Relaxed structures: Cd5SeTe4

Hydrostatic pressure was applied to Cd5SeTe4. The atoms and the lattice relaxed at each pressure.

Cd5SeTe4 (I4/mmm), unstable to distortion according to a learned potential, relaxed in LDA (CP2K):
{"group": "I4/mmm", "cell": {"a": 4.172, "c": 29.578}, "sites": [["Cd", "2a", 0, 0, 0], ["Cd", "4e", 0, 0, 0.2009], ["Cd", "4e", 0, 0, 0.4058], ["Se", "2b", 0, 0, 0.5], ["Te", "4e", 0, 0, 0.098], ["Te", "4e", 0, 0, 0.302]]}

Cd5SeTe4 (I4/mmm), at 1 GPa, relaxed in r2SCAN (VASP):
{"group": "I4/mmm", "cell": {"a": 4.22, "c": 30.045}, "sites": [["Cd", "2a", 0, 0, 0], ["Cd", "4e", 0, 0, 0.2011], ["Cd", "4e", 0, 0, 0.4066], ["Se", "2b", 0, 0, 0.5], ["Te", "4e", 0, 0, 0.0977], ["Te", "4e", 0, 0, 0.3017]]}

Cd5SeTe4 (I4/mmm), at 1 GPa, relaxed in PBEsol (VASP):
{"group": "I4/mmm", "cell": {"a": 4.17, "c": 29.611}, "sites": [["Cd", "2a", 0, 0, 0], ["Cd", "4e", 0, 0, 0.2011], ["Cd", "4e", 0, 0, 0.4059], ["Se", "2b", 0, 0, 0.5], ["Te", "4e", 0, 0, 0.0983], ["Te", "4e", 0, 0, 0.3021]]}

Cd5SeTe4 (I4/mmm), at 1 GPa, relaxed in LDA (CP2K):
{"group": "I4/mmm", "cell": {"a": 4.151, "c": 29.424}, "sites": [["Cd", "2a", 0, 0, 0], ["Cd", "4e", 0, 0, 0.2009], ["Cd", "4e", 0, 0, 0.4057], ["Se", "2b", 0, 0, 0.5], ["Te", "4e", 0, 0, 0.0981], ["Te", "4e", 0, 0, 0.302]]}

Cd5SeTe4 (I4/mmm), at 2 GPa, relaxed in r2SCAN (VASP):
{"group": "I4/mmm", "cell": {"a": 4.199, "c": 29.869}, "sites": [["Cd", "2a", 0, 0, 0], ["Cd", "4e", 0, 0, 0.201], ["Cd", "4e", 0, 0, 0.4063], ["Se", "2b", 0, 0, 0.5], ["Te", "4e", 0, 0, 0.0979], ["Te", "4e", 0, 0, 0.3018]]}

Cd5SeTe4 (I4/mmm), at 2 GPa, relaxed in PBEsol (VASP):
{"group": "I4/mmm", "cell": {"a": 4.149, "c": 29.454}, "sites": [["Cd", "2a", 0, 0, 0], ["Cd", "4e", 0, 0, 0.2011], ["Cd", "4e", 0, 0, 0.4057], ["Se", "2b", 0, 0, 0.5], ["Te", "4e", 0, 0, 0.0984], ["Te", "4e", 0, 0, 0.3021]]}

Cd5SeTe4 (I4/mmm), at 2 GPa, relaxed in LDA (CP2K):
{"group": "I4/mmm", "cell": {"a": 4.131, "c": 29.283}, "sites": [["Cd", "2a", 0, 0, 0], ["Cd", "4e", 0, 0, 0.2009], ["Cd", "4e", 0, 0, 0.4056], ["Se", "2b", 0, 0, 0.5], ["Te", "4e", 0, 0, 0.0982], ["Te", "4e", 0, 0, 0.302]]}

Cd5SeTe4 (I4/mmm), at 3 GPa, relaxed in r2SCAN (VASP):
{"group": "I4/mmm", "cell": {"a": 4.179, "c": 29.71}, "sites": [["Cd", "2a", 0, 0, 0], ["Cd", "4e", 0, 0, 0.201], ["Cd", "4e", 0, 0, 0.4061], ["Se", "2b", 0, 0, 0.5], ["Te", "4e", 0, 0, 0.098], ["Te", "4e", 0, 0, 0.3018]]}

Cd5SeTe4 (I4/mmm), at 3 GPa, relaxed in PBEsol (VASP):
{"group": "I4/mmm", "cell": {"a": 4.129, "c": 29.31}, "sites": [["Cd", "2a", 0, 0, 0], ["Cd", "4e", 0, 0, 0.2011], ["Cd", "4e", 0, 0, 0.4056], ["Se", "2b", 0, 0, 0.5], ["Te", "4e", 0, 0, 0.0985], ["Te", "4e", 0, 0, 0.3021]]}

Cd5SeTe4 (I4/mmm), at 3 GPa, relaxed in LDA (CP2K):
{"group": "I4/mmm", "cell": {"a": 4.113, "c": 29.149}, "sites": [["Cd", "2a", 0, 0, 0], ["Cd", "4e", 0, 0, 0.2009], ["Cd", "4e", 0, 0, 0.4055], ["Se", "2b", 0, 0, 0.5], ["Te", "4e", 0, 0, 0.0983], ["Te", "4e", 0, 0, 0.302]]}

Cd5SeTe4 (I4/mmm), at 4 GPa, relaxed in r2SCAN (VASP):
{"group": "I4/mmm", "cell": {"a": 4.16, "c": 29.563}, "sites": [["Cd", "2a", 0, 0, 0], ["Cd", "4e", 0, 0, 0.2009], ["Cd", "4e", 0, 0, 0.406], ["Se", "2b", 0, 0, 0.5], ["Te", "4e", 0, 0, 0.0981], ["Te", "4e", 0, 0, 0.3018]]}

Cd5SeTe4 (I4/mmm), at 4 GPa, relaxed in PBEsol (VASP):
{"group": "I4/mmm", "cell": {"a": 4.111, "c": 29.176}, "sites": [["Cd", "2a", 0, 0, 0], ["Cd", "4e", 0, 0, 0.2011], ["Cd", "4e", 0, 0, 0.4055], ["Se", "2b", 0, 0, 0.5], ["Te", "4e", 0, 0, 0.0986], ["Te", "4e", 0, 0, 0.3021]]}

Cd5SeTe4 (I4/mmm), at 4 GPa, relaxed in LDA (CP2K):
{"group": "I4/mmm", "cell": {"a": 4.096, "c": 29.023}, "sites": [["Cd", "2a", 0, 0, 0], ["Cd", "4e", 0, 0, 0.2009], ["Cd", "4e", 0, 0, 0.4055], ["Se", "2b", 0, 0, 0.5], ["Te", "4e", 0, 0, 0.0984], ["Te", "4e", 0, 0, 0.302]]}
